Relaxed structures: Ti4MoN5

A uniaxial stress strained Ti4MoN5 along [0001]. Positive strain is tensile. Indices refer to the conventional cell of the ordered crystal (R-3m). On the cubic axes of the simpler crystal in which Ti and Mo aren't told apart, [0001] is of the type <111>. The atoms and the rest of the lattice relaxed, so that the only stress is the imposed one.

Ti4MoN5 (R-3m), unstable to distortion according to a learned potential, relaxed in PBEsol (VASP):
{"group": "R-3m", "cell": {"a": 2.969, "c": 36.949}, "sites": [["Mo", "3a", 0, 0, 0], ["N", "3b", 0, 0, 0.5], ["N", "6c", 0, 0, 0.1006], ["N", "6c", 0, 0, 0.2977], ["Ti", "6c", 0, 0, 0.1997], ["Ti", "6c", 0, 0, 0.4017]]}

Ti4MoN5 (R-3m), -3% uniaxial strain along [0001], relaxed in PBEsol (VASP):
{"group": "R-3m", "cell": {"a": 2.999, "c": 35.842}, "sites": [["Mo", "3a", 0, 0, 0], ["N", "3b", 0, 0, 0.5], ["N", "6c", 0, 0, 0.1004], ["N", "6c", 0, 0, 0.2979], ["Ti", "6c", 0, 0, 0.1996], ["Ti", "6c", 0, 0, 0.401]]}

Ti4MoN5 (R-3m), -1.5% uniaxial strain along [0001], relaxed in PBEsol (VASP):
{"group": "R-3m", "cell": {"a": 2.983, "c": 36.396}, "sites": [["Mo", "3a", 0, 0, 0], ["N", "3b", 0, 0, 0.5], ["N", "6c", 0, 0, 0.1005], ["N", "6c", 0, 0, 0.2978], ["Ti", "6c", 0, 0, 0.1996], ["Ti", "6c", 0, 0, 0.4014]]}

Ti4MoN5 (R-3m), +1.5% uniaxial strain along [0001], relaxed in PBEsol (VASP):
{"group": "R-3m", "cell": {"a": 2.956, "c": 37.505}, "sites": [["Mo", "3a", 0, 0, 0], ["N", "3b", 0, 0, 0.5], ["N", "6c", 0, 0, 0.1007], ["N", "6c", 0, 0, 0.2976], ["Ti", "6c", 0, 0, 0.1998], ["Ti", "6c", 0, 0, 0.402]]}

Ti4MoN5 (R-3m), +3% uniaxial strain along [0001], relaxed in PBEsol (VASP):
{"group": "R-3m", "cell": {"a": 2.943, "c": 38.059}, "sites": [["Mo", "3a", 0, 0, 0], ["N", "3b", 0, 0, 0.5], ["N", "6c", 0, 0, 0.1008], ["N", "6c", 0, 0, 0.2975], ["Ti", "6c", 0, 0, 0.1998], ["Ti", "6c", 0, 0, 0.4023]]}

Ti4MoN5 (R-3m), +3% uniaxial strain along [0001], other dimensions held, relaxed in PBEsol (VASP):
{"group": "R-3m", "cell": {"a": 2.969, "c": 38.059}, "sites": [["Mo", "3a", 0, 0, 0], ["N", "3b", 0, 0, 0.5], ["N", "6c", 0, 0, 0.1007], ["N", "6c", 0, 0, 0.2976], ["Ti", "6c", 0, 0, 0.1998], ["Ti", "6c", 0, 0, 0.4021]]}
